Relaxed structures from a DFT study of interstitial N in LiNbO3 (R3c)

They can include metastable forms and reference structures, such as a clean host or a free molecule. Learned potentials proposed many of the starting structures, and made any amorphous part.

A periodic cell (Li16NNb16O48, charge +4, atomic moments summing to 0.8 μB), relaxed in r2SCAN:
81
Lattice="-5.1376 -8.8986 0 -10.2753 0 0 -5.1376 -2.9662 -9.2559" pbc="T T T"
Li -10.273 -2.966 -8.868
Nb -17.93 -10.41 -8.581
Nb -12.895 -10.405 -8.577
Nb -15.416 -5.931 -8.591
Nb -10.271 -5.872 -8.579
Li -10.273 -8.901 -8.015
O -9.353 -10.584 -7.73
O -17.34 -8.844 -7.694
O -12.19 -8.844 -7.731
O -9.283 -7.256 -7.719
O -11.929 -6.138 -7.709
O -6.699 -2.805 -7.691
O -14.53 -10.57 -7.642
O -14.48 -7.311 -7.592
O -6.804 -6.055 -7.6
O -14.683 -4.426 -7.598
O -9.596 -4.369 -7.64
O -11.835 -2.845 -7.635
Li -15.511 -8.965 -6.926
Li -12.743 -4.505 -6.929
Li -7.713 -4.337 -6.929
Nb -12.96 -7.489 -6.352
Nb -7.711 -7.278 -6.351
Nb -5.019 -3.03 -6.352
Nb -10.276 -2.967 -6.151
O -10.878 -10.054 -5.489
O -8.966 -8.844 -5.486
O -10.974 -7.794 -5.485
O -13.392 -5.932 -5.356
O -6.134 -4.198 -5.354
O -16.134 -10.324 -5.317
N -10.273 -8.898 -5.269
O -13.826 -8.79 -5.34
O -16.422 -7.663 -5.347
O -8.406 -5.873 -5.337
O -11.233 -4.361 -5.311
O -13.73 -3.133 -5.337
O -8.584 -3.1 -5.312
Li -12.74 -10.283 -4.568
Li -7.844 -10.349 -4.571
Li -10.239 -6.067 -4.567
Li -15.41 -5.935 -4.642
Nb -15.472 -8.907 -3.928
Nb -12.809 -4.491 -3.929
Nb -7.679 -4.39 -3.932
O -14.761 -7.354 -3.095
O -6.706 -5.778 -3.084
O -4.226 -4.652 -3.098
O -12.011 -9.062 -2.996
O -6.829 -9.079 -3.002
O -9.551 -7.311 -2.992
O -11.843 -5.814 -2.991
O -9.375 -4.615 -3.005
O -12.146 -2.914 -3.004
O -7.022 -2.887 -3.004
O -9.301 -1.362 -2.995
O -4.127 -1.422 -2.99
Li -10.273 -2.968 -2.486
Li -12.925 -7.383 -2.386
Li -7.64 -7.365 -2.386
Li -5.129 -3.056 -2.384
Nb -10.279 -8.899 -2.306
Nb -5.138 -5.932 -1.69
Nb -10.23 -5.809 -1.616
Nb -2.489 -1.584 -1.614
Nb -7.832 -1.504 -1.614
O -8.585 -8.868 -0.834
O -11.134 -7.452 -0.835
O -5.756 -4.374 -0.751
O -5.96 -1.468 -0.831
O -13.545 -8.872 -0.702
O -6.163 -7.247 -0.743
O -13.76 -6.164 -0.74
O -8.621 -6.072 -0.693
O -3.516 -2.846 -0.696
O -11.016 -4.367 -0.649
O -8.688 -2.904 -0.648
O -11.122 -1.619 -0.645
Li -5.152 -8.799 -0.067
Li -7.607 -4.48 -0.066
Li -2.645 -4.515 -0.061

A periodic cell (Li16NNb16O48, charge +2, atomic moments summing to 0.8 μB), relaxed in r2SCAN:
81
Lattice="-5.1376 -8.8986 0 -10.2753 0 0 -5.1376 -2.9662 -9.2559" pbc="T T T"
Li -7.733 -7.419 -9.226
Li -10.357 -3.014 -9.237
Nb -12.91 -10.635 -8.663
Nb -17.926 -10.357 -8.57
Nb -15.41 -6.035 -8.602
Nb -10.247 -5.925 -8.553
O -6.655 -2.971 -7.776
O -9.343 -10.638 -7.738
O -14.352 -7.32 -7.694
O -9.231 -7.281 -7.699
O -11.935 -6.223 -7.662
O -14.579 -4.477 -7.682
O -9.612 -4.399 -7.653
O -11.818 -2.848 -7.692
O -14.497 -10.558 -7.636
O -17.281 -8.839 -7.64
O -6.763 -6.097 -7.647
O -11.978 -9.144 -7.274
Li -9.984 -8.934 -7.025
Li -12.677 -4.485 -7.008
Li -15.382 -8.887 -6.895
Li -7.729 -4.461 -6.898
Nb -4.979 -3.196 -6.406
N -12.103 -9.974 -6.153
Nb -7.698 -7.377 -6.225
Nb -12.863 -7.313 -6.152
Nb -10.307 -2.928 -6.216
O -10.886 -10.223 -5.636
O -8.731 -8.743 -5.373
O -8.393 -5.847 -5.354
O -11.319 -4.317 -5.368
O -6.125 -4.278 -5.376
O -16.109 -10.298 -5.327
O -13.966 -8.612 -5.315
O -16.346 -7.542 -5.292
O -13.577 -5.793 -5.326
O -8.661 -3.173 -5.315
O -13.747 -3.081 -5.317
O -11.215 -7.518 -5.244
Li -7.731 -10.33 -4.661
Li -10.267 -5.852 -4.631
Li -5.175 -5.9 -4.546
Li -7.998 -1.47 -4.513
Nb -15.451 -8.839 -3.881
Nb -10.226 -8.815 -3.889
Nb -12.825 -4.457 -3.886
Nb -7.695 -4.423 -3.923
O -11.932 -9.099 -3.097
O -7.029 -2.873 -3.068
O -4.161 -1.363 -3.089
O -6.862 -9.039 -3.004
O -14.742 -7.329 -2.984
O -9.525 -7.348 -2.965
O -11.836 -5.786 -3.007
O -6.685 -5.774 -3.043
O -9.362 -4.649 -3.004
O -4.226 -4.599 -3.012
O -12.111 -2.887 -3.031
O -9.307 -1.322 -3.04
Li -7.631 -7.365 -2.355
Li -12.837 -7.418 -2.309
Li -10.205 -2.95 -2.35
Li -5.155 -2.939 -2.342
Nb -2.52 -1.567 -1.673
Nb -10.21 -5.936 -1.574
Nb -5.128 -5.896 -1.58
Nb -7.697 -1.461 -1.625
O -13.494 -8.811 -0.77
O -8.724 -2.833 -0.772
O -8.459 -8.886 -0.73
O -11.239 -7.297 -0.745
O -6.17 -7.245 -0.695
O -13.734 -6.089 -0.697
O -10.973 -4.398 -0.706
O -5.845 -4.379 -0.709
O -3.569 -2.839 -0.744
O -11.181 -1.655 -0.707
O -6.047 -1.675 -0.709
O -8.581 -6.084 -0.609
Li -15.375 -8.845 -0.105
Li -7.709 -4.359 -0.064
